BeZn2SeTe2 (Imm2)

The starting structure is that of ZnTe (F-43m), with 1/3 of the Zn replaced by Be and 1/3 of the Te replaced by Se in one ordered arrangement.

The geometry is from HSE06 (VASP, 450 eV cutoff) under symmetry constraints. Values from r2SCAN (VASP) and the machine-learned potential SevenNet-0+D3(BJ) follow a separate relaxation.

Computing times, on virtual CPUs of a shared AMD EPYC server
Method | k-points | One run
HSE06 (VASP) | 4×4×4 | 5.4 min on 16 CPUs
r2SCAN (VASP) | 6×6×6 | 5.8 min on 1 CPU
mBJ (VASP) | 6×6×6 | 2.3 min on 1 CPU
mTASK (VASP) | 6×6×6 | 4.6 min on 1 CPU
revPBE0 (VASP) | 4×4×4 | 2.9 min on 16 CPUs
SevenNet-0+D3(BJ) | n/a | under 1 s on 1 CPU
One run is the wall time to compute the 6-atom cell from scratch, at fixed geometry with those k-points, plus any analysis of its bands, orbitals and charges, which differs between methods. Semilocal runs correct the energies, forces and stresses of HSE06 (VASP) for a coarse k-mesh, and a single run's time leaves them out.

Spin-orbit coupling is left out of the properties listed below, though the crystal holds Te. The HSE06 k-mesh is coarse, which can put its gap about 0.05 eV off.

data_BeZn2SeTe2
_symmetry_space_group_name_H-M 'Imm2'
_symmetry_Int_Tables_number 44
_cell_length_a 4.092
_cell_length_b 12.389
_cell_length_c 5.823
_cell_angle_alpha 90
_cell_angle_beta 90
_cell_angle_gamma 90
loop_
_atom_site_label
_atom_site_fract_x
_atom_site_fract_y
_atom_site_fract_z
Be1 0 0.5 0.4797
Zn1 0 0.1552 0.5132
Se1 0 0 0.7802
Te1 0 0.3432 0.7318

Band gap (eV): HSE06 gives 2.46, r2SCAN gives 2.06
Formation energy (eV/atom): HSE06 gives −0.632, r2SCAN gives −0.607, SevenNet-0+D3(BJ) gives −0.444
Volume per atom (Å³): HSE06 gives 24.60, r2SCAN gives 24.47, SevenNet-0+D3(BJ) gives 23.86
Bulk modulus (GPa): SevenNet-0+D3(BJ) gives 53
Harmonic-mean electron mass (m_e): HSE06 gives 0.391, r2SCAN gives 0.404

In HSE06 the gap is nearly direct; the valence edge is mainly Te p. revPBE0 typically makes a semiconductor's gap 0.6 eV too wide. The hybrid revPBE0 in the program VASP disagrees on the band gap, giving 3.19 eV. Local-orbital LDA in the program GPAW disagrees on the band gap, giving 1.43 eV.

At 0 K, SevenNet-0+D3(BJ) finds no imaginary vibration in a supercell of 24 atoms.